Relaxed structures: LaMnFeSi2

In LaMnFeSi2, every Si atom was replaced by Ge, Sn or Pb. Each began in the structure of LaMnFeSi2, and the atoms and the lattice relaxed within its symmetry.

LaMnFeSi2 (I-4m2), spin-polarized, relaxed in HSE06:
{"group": "I-4m2", "cell": {"a": 4.137, "c": 10.895}, "sites": [["Fe", "2d", 0, 0.5, 0.75], ["La", "2a", 0, 0, 0], ["Mn", "2c", 0, 0.5, 0.25], ["Si", "4e", 0, 0, 0.3866]]}

LaMnFeSi2 (I-4m2), spin-polarized, relaxed in HSE03:
{"group": "I-4m2", "cell": {"a": 4.138, "c": 10.897}, "sites": [["Fe", "2d", 0, 0.5, 0.75], ["La", "2a", 0, 0, 0], ["Mn", "2c", 0, 0.5, 0.25], ["Si", "4e", 0, 0, 0.3865]]}

LaMnFeGe2 (I-4m2), spin-polarized, relaxed in r2SCAN:
{"group": "I-4m2", "cell": {"a": 4.164, "c": 11.022}, "sites": [["Fe", "2d", 0, 0.5, 0.75], ["Ge", "4e", 0, 0, 0.3801], ["La", "2a", 0, 0, 0], ["Mn", "2c", 0, 0.5, 0.25]]}

LaMnFeGe2 (I-4m2), spin-polarized, relaxed in PBEsol:
{"group": "I-4m2", "cell": {"a": 4.014, "c": 10.656}, "sites": [["Fe", "2d", 0, 0.5, 0.75], ["Ge", "4e", 0, 0, 0.3706], ["La", "2a", 0, 0, 0], ["Mn", "2c", 0, 0.5, 0.25]]}

LaMnFeGe2 (I-4m2), spin-polarized, relaxed in HSE03:
{"group": "I-4m2", "cell": {"a": 4.195, "c": 11.236}, "sites": [["Fe", "2d", 0, 0.5, 0.75], ["Ge", "4e", 0, 0, 0.3846], ["La", "2a", 0, 0, 0], ["Mn", "2c", 0, 0.5, 0.25]]}

LaMnFeSn2 (I-4m2), spin-polarized, not the ground state, unstable to distortion according to a learned potential, relaxed in PBEsol:
{"group": "I-4m2", "cell": {"a": 4.28, "c": 11.676}, "sites": [["Fe", "2d", 0, 0.5, 0.75], ["La", "2a", 0, 0, 0], ["Mn", "2c", 0, 0.5, 0.25], ["Sn", "4e", 0, 0, 0.3764]]}

LaMnFeSn2 (I-4m2), spin-polarized, not the ground state, unstable to distortion according to a learned potential, relaxed in HSE03:
{"group": "I-4m2", "cell": {"a": 4.425, "c": 12.141}, "sites": [["Fe", "2d", 0, 0.5, 0.75], ["La", "2a", 0, 0, 0], ["Mn", "2c", 0, 0.5, 0.25], ["Sn", "4e", 0, 0, 0.3826]]}

LaMnFePb2 (I-4m2), spin-polarized, not the ground state, unstable to distortion according to a learned potential, relaxed in PBEsol:
{"group": "I-4m2", "cell": {"a": 4.356, "c": 12.097}, "sites": [["Fe", "2d", 0, 0.5, 0.75], ["La", "2a", 0, 0, 0], ["Mn", "2c", 0, 0.5, 0.25], ["Pb", "4e", 0, 0, 0.3764]]}

LaMnFePb2 (I-4m2), spin-polarized, not the ground state, unstable to distortion according to a learned potential, relaxed in HSE06:
{"group": "I-4m2", "cell": {"a": 4.487, "c": 12.622}, "sites": [["Fe", "2d", 0, 0.5, 0.75], ["La", "2a", 0, 0, 0], ["Mn", "2c", 0, 0.5, 0.25], ["Pb", "4e", 0, 0, 0.3817]]}

LaMnFePb2 (I-4m2), spin-polarized, not the ground state, unstable to distortion according to a learned potential, relaxed in HSE03:
{"group": "I-4m2", "cell": {"a": 4.487, "c": 12.653}, "sites": [["Fe", "2d", 0, 0.5, 0.75], ["La", "2a", 0, 0, 0], ["Mn", "2c", 0, 0.5, 0.25], ["Pb", "4e", 0, 0, 0.3818]]}

LaMnFeGe2 (I-4m2), held on the lattice of LaMnFeSi2, spin-polarized, relaxed in r2SCAN (doubtful: a control may not isolate what it is meant to, or may not be quite as described):
{"group": "I-4m2", "cell": {"a": 4.149, "c": 10.174}, "sites": [["Fe", "2d", 0, 0.5, 0.75], ["Ge", "4e", 0, 0, 0.3763], ["La", "2a", 0, 0, 0], ["Mn", "2c", 0, 0.5, 0.25]]}

LaMnFeGe2 (I-4m2), held on the lattice of LaMnFeSi2, spin-polarized, relaxed in PBEsol:
{"group": "I-4m2", "cell": {"a": 3.965, "c": 10.289}, "sites": [["Fe", "2d", 0, 0.5, 0.75], ["Ge", "4e", 0, 0, 0.3724], ["La", "2a", 0, 0, 0], ["Mn", "2c", 0, 0.5, 0.25]]}

LaMnFeGe2 (I-4m2), held on the lattice of LaMnFeSi2, spin-polarized, relaxed in HSE03:
{"group": "I-4m2", "cell": {"a": 4.138, "c": 10.89}, "sites": [["Fe", "2d", 0, 0.5, 0.75], ["Ge", "4e", 0, 0, 0.3843], ["La", "2a", 0, 0, 0], ["Mn", "2c", 0, 0.5, 0.25]]}
